Crystal record: ScBa2BiO6 (Fm-3m)

ScBa2BiO6 was modelled from ScPb2NbO6 (Amm2; itself made from PbZrO3 by substitution) by replacing Nb by Bi, then replacing Pb by Ba, then rearranging the Sc and Bi atoms into a pattern of space group P4/mmm.

How was it computed?
The geometry is from r2SCAN (VASP, 520 eV cutoff) under symmetry constraints. Single-point runs followed with the hybrid HSEsol (VASP). Values from PBEsol (Quantum ESPRESSO) and the machine-learned potential MACE-MPA-0 follow a separate relaxation.

Computing times, on virtual CPUs of a shared Intel Xeon server
Method | k-points | One run
r2SCAN (VASP) | 4×4×3 | not given
r2SCAN (GPAW) | 4×4×3 | 39 min on 8 CPUs
PBEsol (Quantum ESPRESSO) | 4×4×3 | not given
r2SCAN+rVV10 (VASP) | 4×4×3 | not given
HSEsol (VASP) | 2×2×2 | not given
MACE-MPA-0 | n/a | under 1 s on 1 CPU
One run is the wall time to compute the 20-atom cell from scratch, at fixed geometry with those k-points, plus any analysis of its bands, orbitals and charges, which differs between methods.

Spin-orbit coupling is left out of the properties listed below, though the crystal holds Bi.

Where are the atoms?
data_ScBa2BiO6
_symmetry_space_group_name_H-M 'Fm-3m'
_symmetry_Int_Tables_number 225
_cell_length_a 8.397
_cell_length_b 8.397
_cell_length_c 8.397
_cell_angle_alpha 90
_cell_angle_beta 90
_cell_angle_gamma 90
loop_
_atom_site_label
_atom_site_fract_x
_atom_site_fract_y
_atom_site_fract_z
O1 0 0 0.2499
Sc1 0 0 0.5
Bi1 0 0 0
Ba1 0.25 0.25 0.25

Sc has 6 O at 2.10 Å; Bi has 6 O at 2.10 Å.

What does the calculation predict?
Method | Band gap (eV) | Formation energy (eV/atom) | Volume per atom (Å³) | Bulk modulus (GPa)
r2SCAN | 2.30 | −2.713 | 14.80 | n/a
HSEsol | 3.34 | n/a | n/a | n/a
PBEsol | 1.76 | −2.491 | 14.59 | n/a
MACE-MPA-0 | n/a | −2.557 | 15.29 | 116

In r2SCAN the valence edge is mainly O p; the conduction edge is mainly O p, Bi s and Sc d.

What is known of its stability?
At 0 K, MACE-MPA-0 finds it unstable, with imaginary vibration at the zone centre (down to 62i cm⁻¹).